Relaxed structures: MnBiNbO5

In MnBiNbO5, one Bi atom in 4 was replaced by Cd or Pb. All runs used one cell of 32 atoms, in which the atoms and the lattice relaxed.

MnBiNbO5 (P1), spin-polarized, relaxed in HSE06:
32
Lattice="3.2029 -2.7332 6.4626 -2.8937 4.4579 6.3158 -4.8062 -7.0412 0.008" pbc="T T T"
O -2.583 -4.749 1.406
O -1.72 -1.82 1.641
O -0.567 1.017 2.27
Nb -2.526 -3.25 2.515
O -4.233 -2.826 2.837
O -2.822 -6.875 3.564
Nb -4.528 -6.449 3.887
O -1.681 -3.676 4.123
Mn -5.213 -2.804 4.697
Mn 0.239 -2.879 4.766
O -0.529 -0.838 4.752
O -4.471 -4.95 4.996
O 1.893 -2.585 6.132
O -3.558 -2.51 6.062
Bi -3.194 2.791 6.083
Bi -2.549 -4.325 6.161
Bi -1.948 -0.991 6.626
Bi -1.303 -8.107 6.704
O -0.938 -2.806 6.724
O -6.39 -2.731 6.655
O -0.026 -0.366 7.791
O -3.969 -4.478 8.035
Mn -4.736 -2.438 8.02
Mn 0.716 -2.513 8.09
O -2.815 -1.641 8.663
Nb 0.031 1.133 8.9
O -1.676 1.557 9.222
O -0.264 -2.492 9.949
Nb -1.971 -2.066 10.272
O -3.93 -6.334 10.516
O -2.777 -3.497 11.145
O -1.913 -0.567 11.381

MnBiNbO5 (started in P1), spin-polarized, relaxed in PBEsol:
{"group": "P-1", "cell": {"a": 5.377, "b": 7.027, "c": 7.201, "alpha": 110.1, "beta": 107.78, "gamma": 95.11}, "sites": [["Bi", "2i", 0.0897, 0.252, 0.0298], ["Mn", "2i", 0.3329, 0.87, 0.739], ["Nb", "2i", 0.3389, 0.313, 0.6069], ["O", "2i", 0.0693, 0.2823, 0.3545], ["O", "2i", 0.2257, 0.1512, 0.7374], ["O", "2i", 0.2684, 0.9999, 0.0536], ["O", "2i", 0.3688, 0.7621, 0.4469], ["O", "2i", 0.4505, 0.5941, 0.7897]]}

MnBiNbO5 (P1), spin-polarized, relaxed in r2SCAN:
32
Lattice="3.1292 -2.6713 6.3791 -2.8771 4.4295 6.2896 -4.8188 -7.0236 0.009" pbc="T T T"
O -2.579 -4.724 1.349
O -1.725 -1.771 1.656
O -5.394 -5.972 2.252
Nb -2.551 -3.232 2.484
O -4.285 -2.825 2.792
O -2.819 -6.838 3.554
Nb -4.551 -6.424 3.865
O -1.708 -3.684 4.096
Mn 0.189 -2.872 4.7
Mn -5.223 -2.833 4.66
O -0.561 -0.861 4.683
O -4.52 -4.931 4.999
O -3.593 -2.491 5.997
O 1.82 -2.53 6.037
Bi -3.148 2.748 6.109
Bi -2.554 -4.314 6.158
Bi -2.013 -0.95 6.521
Bi -1.419 -8.012 6.57
O -6.386 -2.734 6.64
O -0.973 -2.772 6.68
O -0.044 -0.334 7.678
O -4.008 -4.403 7.995
Mn -4.756 -2.392 7.977
Mn 0.657 -2.431 8.017
O -2.858 -1.582 8.582
Nb -0.016 1.158 8.814
O -1.75 1.566 9.121
O -0.284 -2.447 9.884
Nb -2.016 -2.033 10.195
O 0.827 0.707 10.426
O -2.844 -3.494 11.022
O -1.984 -0.54 11.329

MnBiNbO5 (started in P1), spin-polarized, relaxed in r2SCAN+rVV10:
{"group": "P-1", "cell": {"a": 5.377, "b": 7.028, "c": 7.157, "alpha": 109.67, "beta": 108.73, "gamma": 94.68}, "sites": [["Bi", "2i", 0.0808, 0.2492, 0.0216], ["Mn", "2i", 0.3296, 0.8661, 0.7362], ["Nb", "2i", 0.3438, 0.3147, 0.6108], ["O", "2i", 0.0765, 0.2873, 0.3542], ["O", "2i", 0.2207, 0.1497, 0.734], ["O", "2i", 0.2654, 0.0022, 0.055], ["O", "2i", 0.3594, 0.7595, 0.4351], ["O", "2i", 0.4536, 0.5933, 0.7961]]}

Cd substituting for Bi in MnBiNbO5 (P1), 1 in 4, spin-polarized, relaxed in HSE06 (doubtful: the cells may differ in a second way, such as a distortion that only some of them made, so their differences needn't come from the stated change):
32
Lattice="3.1844 -2.8468 6.4203 -2.9317 4.637 6.2978 -4.6111 -7.1515 0.0036" pbc="T T T"
O -2.751 -4.453 1.373
O -1.784 -1.705 1.692
O -0.609 1.086 2.271
Nb -2.598 -3.128 2.578
O -4.265 -2.698 3.2
O -2.663 -6.993 3.444
Nb -4.361 -6.543 3.821
O -1.556 -3.704 4.022
Mn 0.324 -2.854 4.695
O -0.533 -0.85 4.697
Mn -5.143 -2.863 4.878
O -4.269 -5.067 4.955
O -3.498 -2.624 5.914
Bi -2.359 -4.417 6.013
O 1.914 -2.683 6.084
Bi -3.326 2.942 6.119
O -6.025 -2.955 6.525
Cd -1.03 -8.453 6.648
O -0.909 -2.804 6.649
Bi -1.922 -0.996 6.563
O -0.066 -0.35 7.757
O -3.686 -4.626 7.962
Mn -4.59 -2.706 8.005
Mn 0.729 -2.486 8.027
O -2.808 -1.718 8.573
Nb 0.112 1.139 8.869
O -1.552 1.686 9.196
O -0.256 -2.454 9.906
Nb -1.973 -2.078 10.226
O -3.629 -6.397 10.501
O -2.708 -3.513 11.117
O -1.943 -0.513 11.267

Cd substituting for Bi in MnBiNbO5 (P1), 1 in 4, spin-polarized, relaxed in PBEsol:
32
Lattice="3.0861 -2.6717 6.3284 -2.8487 4.4112 6.2379 -4.6905 -6.9447 0.0102" pbc="T T T"
O -2.641 -4.593 1.379
O -1.792 -1.713 1.676
O -0.594 1.066 2.219
Nb -2.59 -3.164 2.549
O -4.3 -2.755 3.098
O -2.7 -6.796 3.465
Nb -4.435 -6.38 3.794
O -1.583 -3.682 4.028
Mn 0.245 -2.83 4.647
O -0.572 -0.92 4.598
Mn -5.169 -2.826 4.799
O -4.391 -4.947 4.995
O -3.534 -2.494 5.808
O 1.783 -2.501 6.004
Bi -2.444 -4.339 6.076
Bi -3.169 2.727 6.094
Bi -1.977 -0.906 6.426
Cd -1.274 -8.027 6.492
O -6.023 -2.912 6.464
O -0.958 -2.745 6.644
O -0.028 -0.293 7.596
O -3.807 -4.315 7.925
Mn -4.687 -2.346 7.893
Mn 0.679 -2.348 7.916
O -2.874 -1.538 8.459
Nb 0.062 1.178 8.752
O -1.66 1.613 9.066
O -0.28 -2.373 9.749
Nb -2.017 -1.995 10.079
O -3.759 -6.22 10.383
O -2.785 -3.435 10.958
O -1.974 -0.475 11.193

Cd substituting for Bi in MnBiNbO5 (P1), 1 in 4, spin-polarized, relaxed in r2SCAN:
32
Lattice="3.1104 -2.693 6.3557 -2.8673 4.4537 6.2661 -4.7131 -6.9979 0.0042" pbc="T T T"
O -2.661 -4.613 1.383
O -1.795 -1.744 1.68
O -5.283 -5.92 2.237
Nb -2.608 -3.184 2.549
O -4.321 -2.764 3.097
O -2.724 -6.841 3.51
Nb -4.458 -6.414 3.815
O -1.618 -3.703 4.036
O -0.585 -0.892 4.625
Mn 0.246 -2.847 4.665
Mn -5.195 -2.847 4.812
O -4.408 -4.967 5.004
O -3.545 -2.516 5.839
O 1.822 -2.54 6.03
Bi -2.461 -4.346 6.094
Bi -3.192 2.765 6.11
Cd -1.265 -8.102 6.517
O -6.07 -2.929 6.473
Bi -1.979 -0.917 6.459
O -0.979 -2.751 6.649
O -0.033 -0.282 7.62
Mn -4.706 -2.362 7.932
O -3.816 -4.361 7.952
Mn 0.69 -2.372 7.954
O -2.855 -1.559 8.503
Nb 0.068 1.189 8.779
O -1.649 1.636 9.088
O -0.279 -2.388 9.821
Nb -2.018 -2.013 10.133
O -3.781 -6.263 10.408
O -2.796 -3.456 11.005
O -1.979 -0.491 11.241

Cd substituting for Bi in MnBiNbO5 (P1), 1 in 4, spin-polarized, relaxed in r2SCAN+rVV10:
32
Lattice="3.0347 -2.6059 6.2329 -2.8611 4.4226 6.2262 -4.7319 -6.951 -0.0084" pbc="T T T"
O -2.671 -4.574 1.305
O -1.797 -1.717 1.687
O -5.276 -5.832 2.188
Nb -2.641 -3.166 2.502
O -4.367 -2.761 3.023
O -2.734 -6.77 3.509
Nb -4.482 -6.351 3.772
O -1.665 -3.712 3.985
O -0.631 -0.884 4.528
Mn 0.187 -2.817 4.569
Mn -5.225 -2.834 4.752
O -4.459 -4.929 4.988
O -3.569 -2.482 5.741
O 1.751 -2.463 5.912
Bi -2.486 -4.311 6.058
Bi -3.156 2.735 6.118
Cd -1.394 -7.937 6.323
Bi -2.056 -0.87 6.32
O -6.093 -2.885 6.419
O -1.039 -2.699 6.572
O -0.08 -0.216 7.474
Mn 0.636 -2.27 7.832
O -3.869 -4.257 7.871
Mn -4.75 -2.272 7.862
O -2.898 -1.455 8.384
Nb -0.006 1.236 8.649
O -1.734 1.678 8.93
O -0.312 -2.313 9.712
Nb -2.06 -1.94 10
O -3.888 -6.194 10.26
O -2.866 -3.391 10.821
O -2.036 -0.447 11.138

Pb substituting for Bi in MnBiNbO5 (P1), 1 in 4, spin-polarized, relaxed in HSE06:
32
Lattice="3.1657 -2.8 6.4874 -2.87 4.4394 6.2923 -4.7761 -7.1042 0.0676" pbc="T T T"
O -2.453 -4.781 1.471
O -1.697 -1.869 1.7
O -0.79 0.861 2.335
Nb -2.471 -3.311 2.585
O -4.203 -2.96 2.894
O -2.919 -6.992 3.56
Nb -4.612 -6.602 3.962
O -1.654 -3.765 4.217
Mn -5.189 -2.822 4.736
Mn 0.23 -3.011 4.807
O -0.542 -0.942 4.826
O -4.479 -5.088 5.076
O -3.504 -2.599 6.094
Bi -2.618 -4.462 6.209
Bi -3.074 2.825 6.153
O 1.71 -2.717 6.326
Pb -1.281 -8.029 6.717
O -6.342 -2.775 6.65
Bi -1.941 -1.064 6.696
O -0.865 -2.859 6.907
O -0.045 -0.363 7.82
Mn 0.752 -2.61 7.985
Mn -4.769 -2.489 8.034
O -3.983 -4.555 8.082
O -2.85 -1.718 8.699
Nb -0.005 1.129 8.922
O -1.723 1.538 9.217
O -0.17 -2.617 9.65
Nb -1.858 -2.167 10.195
O -3.969 -6.37 10.624
O -2.603 -3.567 11.113
O -1.767 -0.683 11.292

Pb substituting for Bi in MnBiNbO5 (P1), 1 in 4, spin-polarized, relaxed in PBEsol:
32
Lattice="3.0949 -2.7265 6.4038 -2.8201 4.3503 6.23 -4.7553 -7.0066 0.0702" pbc="T T T"
O -2.429 -4.736 1.419
O -1.685 -1.814 1.692
O -0.757 0.892 2.278
Nb -2.468 -3.275 2.561
O -4.225 -2.94 2.867
O -2.856 -6.865 3.544
Nb -4.583 -6.503 3.926
O -1.619 -3.75 4.181
Mn 0.214 -2.971 4.73
Mn -5.153 -2.839 4.697
O -0.55 -0.981 4.747
O -4.507 -4.995 5.055
O -3.513 -2.534 5.988
Bi -3.011 2.695 6.121
Bi -2.555 -4.401 6.189
O 1.647 -2.629 6.215
Pb -1.392 -7.876 6.614
O -6.251 -2.785 6.61
Bi -1.975 -0.992 6.583
O -0.896 -2.832 6.839
O -0.011 -0.347 7.668
Mn 0.715 -2.527 7.888
O -3.969 -4.411 8.028
Mn -4.745 -2.439 7.958
O -2.884 -1.668 8.591
Nb -0.007 1.125 8.812
O -1.758 1.499 9.102
O -0.172 -2.543 9.567
Nb -1.888 -2.136 10.091
O -3.944 -6.318 10.51
O -2.632 -3.576 10.973
O -1.824 -0.651 11.221

Pb substituting for Bi in MnBiNbO5 (P1), 1 in 4, spin-polarized, relaxed in r2SCAN:
32
Lattice="3.1117 -2.7483 6.4333 -2.8431 4.3911 6.265 -4.7809 -7.0631 0.0702" pbc="T T T"
O -2.446 -4.754 1.421
O -1.693 -1.828 1.704
O -0.761 0.897 2.303
Nb -2.486 -3.293 2.561
O -4.242 -2.954 2.854
O -2.893 -6.933 3.571
Nb -4.612 -6.554 3.952
O -1.661 -3.764 4.194
Mn -5.184 -2.86 4.715
Mn 0.207 -2.992 4.753
O -0.563 -0.964 4.778
O -4.513 -5.04 5.078
O -3.518 -2.569 6.04
Bi -2.579 -4.43 6.212
Bi -3.036 2.747 6.161
O 1.665 -2.662 6.259
Pb -1.383 -7.944 6.636
O -6.319 -2.79 6.641
Bi -1.99 -1.017 6.622
O -0.91 -2.837 6.872
O -0.031 -0.356 7.719
Mn 0.715 -2.542 7.93
Mn -4.771 -2.462 8.001
O -3.985 -4.479 8.059
O -2.878 -1.674 8.641
Nb -0.016 1.129 8.851
O -1.762 1.518 9.129
O -0.176 -2.565 9.624
Nb -1.894 -2.148 10.147
O -4 -6.357 10.563
O -2.649 -3.58 11.027
O -1.835 -0.667 11.276

Pb substituting for Bi in MnBiNbO5 (P1), 1 in 4, spin-polarized, relaxed in r2SCAN+rVV10:
32
Lattice="3.0453 -2.6848 6.3196 -2.8374 4.379 6.2196 -4.7769 -7.0329 0.0595" pbc="T T T"
O -2.445 -4.706 1.341
O -1.698 -1.792 1.712
O -0.742 0.939 2.269
Nb -2.515 -3.273 2.51
O -4.281 -2.946 2.773
O -2.877 -6.877 3.551
Nb -4.608 -6.504 3.909
O -1.695 -3.763 4.135
Mn 0.167 -2.965 4.655
Mn -5.193 -2.872 4.658
O -0.591 -0.96 4.693
O -4.534 -5.008 5.05
O -3.532 -2.539 5.95
O 1.608 -2.601 6.147
Bi -2.566 -4.391 6.176
Bi -3.021 2.724 6.162
Pb -1.477 -7.853 6.464
Bi -2.049 -0.965 6.489
O -6.322 -2.766 6.588
O -0.963 -2.786 6.798
O -0.064 -0.309 7.573
Mn 0.664 -2.455 7.822
Mn -4.778 -2.407 7.919
O -4 -4.405 7.979
O -2.899 -1.586 8.526
Nb -0.064 1.16 8.723
O -1.819 1.55 8.972
O -0.194 -2.488 9.544
Nb -1.931 -2.089 10.029
O 0.705 0.713 10.364
O -2.711 -3.537 10.853
O -1.905 -0.631 11.187
